Mg3GeZn2O6 (P3m1)

Mg3GeZn2O6 was derived from Mg3CdZn2O6 (P3m1; itself made from ZnO by substitution) by replacing Cd by Ge.

Method
The DFT code relaxed the cell in PBEsol, with the DFT code's soft PAW datasets, plane waves to 420 eV, Gaussian smearing of 0.1 eV. That geometry also served for the hybrid HSE03. A copy was also relaxed with the machine-learned potential MACE-MPA-0.

Computing times, on virtual CPUs of a shared Intel Xeon (Granite Rapids) server
Method | k-points | One run
PBEsol | 12×12×2 | 82 s on 1 CPU
HSE03 | 7×7×1 | 4.3 min on 1 CPU
MACE-MPA-0 | n/a | under 1 s on 1 CPU
One run is the wall time to compute the 12-atom cell from scratch, at fixed geometry with those k-points, plus any analysis of its bands, orbitals and charges, which differs between methods.

A machine-learned potential finds that this structure, once disturbed, distorts and gains at least 40 meV per atom. The HSE03 k-mesh misses a band edge, which was reached by a step of 0.21 eV along the PBEsol bands.

Properties
Property | Method and value
Band gap (eV) | PBEsol gives 0.87, HSE03 gives 1.43
Formation energy (eV/atom) | PBEsol gives −1.906
Volume per atom (Å³) | PBEsol gives 12.48, MACE-MPA-0 gives 12.93
Harmonic-mean electron mass (m_e) | PBEsol gives 0.995

In PBEsol the gap is indirect; the valence edge is mainly O p and Ge s; the conduction edge is mainly Ge p and O p.

Stability
At 0 K, MACE-MPA-0 finds it unstable, with imaginary vibration in a supercell of 48 atoms (down to 147i cm⁻¹).

Structure
data_Mg3GeZn2O6
_symmetry_space_group_name_H-M 'P3m1'
_symmetry_Int_Tables_number 156
_cell_length_a 3.276
_cell_length_b 3.276
_cell_length_c 16.115
_cell_angle_alpha 90
_cell_angle_beta 90
_cell_angle_gamma 120
loop_
_atom_site_label
_atom_site_fract_x
_atom_site_fract_y
_atom_site_fract_z
O1 0.3333 0.6667 0.2798
O2 0 0 0.1237
O3 0.3333 0.6667 0.6501
O4 0 0 0.4395
O5 0.3333 0.6667 0.9652
O6 0 0 0.8073
Mg1 0.3333 0.6667 0.1551
Mg2 0.3333 0.6667 0.8406
Mg3 0 0 0.6834
Zn1 0 0 0.9999
Zn2 0 0 0.3145
Ge1 0.3333 0.6667 0.5014